Relaxed structures: VIr3

In VIr3, one Ir atom in 24 was replaced by Co, Ru or Pt. All runs used one cell of 32 atoms, in which the atoms and the lattice relaxed.

VIr3 (Pm-3m), relaxed in r2SCAN+rVV10:
{"group": "Pm-3m", "cell": {"a": 3.799}, "sites": [["Ir", "3c", 0, 0.5, 0.5], ["V", "1a", 0, 0, 0]]}

VIr3 (Pm-3m), relaxed in HSE12s:
{"group": "Pm-3m", "cell": {"a": 3.779}, "sites": [["Ir", "3c", 0, 0.5, 0.5], ["V", "1a", 0, 0, 0]]}

Co substituting for Ir in VIr3 (Pm-3m), 1 in 24, relaxed in r2SCAN:
{"group": "P4/mmm", "cell": {"a": 7.608, "c": 7.578}, "sites": [["Co", "1a", 0, 0, 0], ["Ir", "1b", 0, 0, 0.5], ["Ir", "1c", 0.5, 0.5, 0], ["Ir", "1d", 0.5, 0.5, 0.5], ["Ir", "2e", 0, 0.5, 0.5], ["Ir", "2f", 0, 0.5, 0], ["Ir", "8s", 0, 0.2477, 0.2459], ["Ir", "8t", 0.25, 0.5, 0.2505], ["V", "4j", 0.2472, 0.2472, 0], ["V", "4k", 0.2507, 0.2507, 0.5]]}

Co substituting for Ir in VIr3 (Pm-3m), 1 in 24, relaxed in PBEsol:
{"group": "P4/mmm", "cell": {"a": 7.576, "c": 7.549}, "sites": [["Co", "1a", 0, 0, 0], ["Ir", "1b", 0, 0, 0.5], ["Ir", "1c", 0.5, 0.5, 0], ["Ir", "1d", 0.5, 0.5, 0.5], ["Ir", "2e", 0, 0.5, 0.5], ["Ir", "2f", 0, 0.5, 0], ["Ir", "8s", 0, 0.2477, 0.2462], ["Ir", "8t", 0.25, 0.5, 0.2504], ["V", "4j", 0.2472, 0.2472, 0], ["V", "4k", 0.2506, 0.2506, 0.5]]}

Co substituting for Ir in VIr3 (Pm-3m), 1 in 24, relaxed in r2SCAN+rVV10:
{"group": "P4/mmm", "cell": {"a": 7.587, "c": 7.557}, "sites": [["Co", "1a", 0, 0, 0], ["Ir", "1b", 0, 0, 0.5], ["Ir", "1c", 0.5, 0.5, 0], ["Ir", "1d", 0.5, 0.5, 0.5], ["Ir", "2e", 0, 0.5, 0.5], ["Ir", "2f", 0, 0.5, 0], ["Ir", "8s", 0, 0.2476, 0.2459], ["Ir", "8t", 0.25, 0.5, 0.2504], ["V", "4j", 0.2473, 0.2473, 0], ["V", "4k", 0.2506, 0.2506, 0.5]]}

Co substituting for Ir in VIr3 (Pm-3m), 1 in 24, relaxed in HSE06:
{"group": "P4/mmm", "cell": {"a": 7.571, "c": 7.537}, "sites": [["Co", "1a", 0, 0, 0], ["Ir", "1b", 0, 0, 0.5], ["Ir", "1c", 0.5, 0.5, 0], ["Ir", "1d", 0.5, 0.5, 0.5], ["Ir", "2e", 0, 0.5, 0.5], ["Ir", "2f", 0, 0.5, 0], ["Ir", "8s", 0, 0.2478, 0.2458], ["Ir", "8t", 0.2501, 0.5, 0.2505], ["V", "4j", 0.2473, 0.2473, 0], ["V", "4k", 0.2508, 0.2508, 0.5]]}

Co substituting for Ir in VIr3 (Pm-3m), 1 in 24, relaxed in HSE12s:
{"group": "P4/mmm", "cell": {"a": 7.552, "c": 7.511}, "sites": [["Co", "1a", 0, 0, 0], ["Ir", "1b", 0, 0, 0.5], ["Ir", "1c", 0.5, 0.5, 0], ["Ir", "1d", 0.5, 0.5, 0.5], ["Ir", "2e", 0, 0.5, 0.5], ["Ir", "2f", 0, 0.5, 0], ["Ir", "8s", 0, 0.2479, 0.2461], ["Ir", "8t", 0.2502, 0.5, 0.2502], ["V", "4j", 0.2481, 0.2481, 0], ["V", "4k", 0.2505, 0.2505, 0.5]]}

Ru substituting for Ir in VIr3 (Pm-3m), 1 in 24, relaxed in r2SCAN:
{"group": "P4/mmm", "cell": {"a": 7.613, "c": 7.621}, "sites": [["Ir", "1b", 0, 0, 0.5], ["Ir", "1c", 0.5, 0.5, 0], ["Ir", "1d", 0.5, 0.5, 0.5], ["Ir", "2e", 0, 0.5, 0.5], ["Ir", "2f", 0, 0.5, 0], ["Ir", "8s", 0, 0.2497, 0.2495], ["Ir", "8t", 0.25, 0.5, 0.2504], ["Ru", "1a", 0, 0, 0], ["V", "4j", 0.248, 0.248, 0], ["V", "4k", 0.2504, 0.2504, 0.5]]}

Ru substituting for Ir in VIr3 (Pm-3m), 1 in 24, relaxed in PBEsol:
{"group": "P4/mmm", "cell": {"a": 7.583, "c": 7.589}, "sites": [["Ir", "1b", 0, 0, 0.5], ["Ir", "1c", 0.5, 0.5, 0], ["Ir", "1d", 0.5, 0.5, 0.5], ["Ir", "2e", 0, 0.5, 0.5], ["Ir", "2f", 0, 0.5, 0], ["Ir", "8s", 0, 0.2497, 0.2495], ["Ir", "8t", 0.25, 0.5, 0.2504], ["Ru", "1a", 0, 0, 0], ["V", "4j", 0.2481, 0.2481, 0], ["V", "4k", 0.2504, 0.2504, 0.5]]}

Ru substituting for Ir in VIr3 (Pm-3m), 1 in 24, relaxed in r2SCAN+rVV10:
{"group": "P4/mmm", "cell": {"a": 7.593, "c": 7.6}, "sites": [["Ir", "1b", 0, 0, 0.5], ["Ir", "1c", 0.5, 0.5, 0], ["Ir", "1d", 0.5, 0.5, 0.5], ["Ir", "2e", 0, 0.5, 0.5], ["Ir", "2f", 0, 0.5, 0], ["Ir", "8s", 0, 0.2497, 0.2496], ["Ir", "8t", 0.25, 0.5, 0.2504], ["Ru", "1a", 0, 0, 0], ["V", "4j", 0.248, 0.248, 0], ["V", "4k", 0.2504, 0.2504, 0.5]]}

Ru substituting for Ir in VIr3 (Pm-3m), 1 in 24, relaxed in HSE06:
{"group": "P4/mmm", "cell": {"a": 7.575, "c": 7.583}, "sites": [["Ir", "1b", 0, 0, 0.5], ["Ir", "1c", 0.5, 0.5, 0], ["Ir", "1d", 0.5, 0.5, 0.5], ["Ir", "2e", 0, 0.5, 0.5], ["Ir", "2f", 0, 0.5, 0], ["Ir", "8s", 0, 0.2498, 0.2495], ["Ir", "8t", 0.25, 0.5, 0.2506], ["Ru", "1a", 0, 0, 0], ["V", "4j", 0.2475, 0.2475, 0], ["V", "4k", 0.2505, 0.2505, 0.5]]}

Ru substituting for Ir in VIr3 (Pm-3m), 1 in 24, relaxed in HSE12s:
{"group": "P4/mmm", "cell": {"a": 7.552, "c": 7.561}, "sites": [["Ir", "1b", 0, 0, 0.5], ["Ir", "1c", 0.5, 0.5, 0], ["Ir", "1d", 0.5, 0.5, 0.5], ["Ir", "2e", 0, 0.5, 0.5], ["Ir", "2f", 0, 0.5, 0], ["Ir", "8s", 0, 0.2498, 0.2495], ["Ir", "8t", 0.25, 0.5, 0.2505], ["Ru", "1a", 0, 0, 0], ["V", "4j", 0.2475, 0.2475, 0], ["V", "4k", 0.2504, 0.2504, 0.5]]}

Pt substituting for Ir in VIr3 (Pm-3m), 1 in 24, relaxed in r2SCAN:
{"group": "P4/mmm", "cell": {"a": 7.629, "c": 7.614}, "sites": [["Ir", "1b", 0, 0, 0.5], ["Ir", "1c", 0.5, 0.5, 0], ["Ir", "1d", 0.5, 0.5, 0.5], ["Ir", "2e", 0, 0.5, 0.5], ["Ir", "2f", 0, 0.5, 0], ["Ir", "8s", 0, 0.2507, 0.2514], ["Ir", "8t", 0.2503, 0.5, 0.2495], ["Pt", "1a", 0, 0, 0], ["V", "4j", 0.2528, 0.2528, 0], ["V", "4k", 0.2494, 0.2494, 0.5]]}

Pt substituting for Ir in VIr3 (Pm-3m), 1 in 24, relaxed in PBEsol:
{"group": "P4/mmm", "cell": {"a": 7.598, "c": 7.584}, "sites": [["Ir", "1b", 0, 0, 0.5], ["Ir", "1c", 0.5, 0.5, 0], ["Ir", "1d", 0.5, 0.5, 0.5], ["Ir", "2e", 0, 0.5, 0.5], ["Ir", "2f", 0, 0.5, 0], ["Ir", "8s", 0, 0.2507, 0.2513], ["Ir", "8t", 0.2502, 0.5, 0.2495], ["Pt", "1a", 0, 0, 0], ["V", "4j", 0.2526, 0.2526, 0], ["V", "4k", 0.2495, 0.2495, 0.5]]}

Pt substituting for Ir in VIr3 (Pm-3m), 1 in 24, relaxed in r2SCAN+rVV10:
{"group": "P4/mmm", "cell": {"a": 7.608, "c": 7.593}, "sites": [["Ir", "1b", 0, 0, 0.5], ["Ir", "1c", 0.5, 0.5, 0], ["Ir", "1d", 0.5, 0.5, 0.5], ["Ir", "2e", 0, 0.5, 0.5], ["Ir", "2f", 0, 0.5, 0], ["Ir", "8s", 0, 0.2507, 0.2513], ["Ir", "8t", 0.2503, 0.5, 0.2495], ["Pt", "1a", 0, 0, 0], ["V", "4j", 0.2527, 0.2527, 0], ["V", "4k", 0.2494, 0.2494, 0.5]]}

Pt substituting for Ir in VIr3 (Pm-3m), 1 in 24, relaxed in HSE06:
{"group": "P4/mmm", "cell": {"a": 7.592, "c": 7.573}, "sites": [["Ir", "1b", 0, 0, 0.5], ["Ir", "1c", 0.5, 0.5, 0], ["Ir", "1d", 0.5, 0.5, 0.5], ["Ir", "2e", 0, 0.5, 0.5], ["Ir", "2f", 0, 0.5, 0], ["Ir", "8s", 0, 0.2507, 0.2514], ["Ir", "8t", 0.2504, 0.5, 0.2494], ["Pt", "1a", 0, 0, 0], ["V", "4j", 0.2531, 0.2531, 0], ["V", "4k", 0.2492, 0.2492, 0.5]]}

Pt substituting for Ir in VIr3 (Pm-3m), 1 in 24, relaxed in HSE12s:
{"group": "P4/mmm", "cell": {"a": 7.571, "c": 7.549}, "sites": [["Ir", "1b", 0, 0, 0.5], ["Ir", "1c", 0.5, 0.5, 0], ["Ir", "1d", 0.5, 0.5, 0.5], ["Ir", "2e", 0, 0.5, 0.5], ["Ir", "2f", 0, 0.5, 0], ["Ir", "8s", 0, 0.2507, 0.2513], ["Ir", "8t", 0.2504, 0.5, 0.2494], ["Pt", "1a", 0, 0, 0], ["V", "4j", 0.2531, 0.2531, 0], ["V", "4k", 0.2493, 0.2493, 0.5]]}
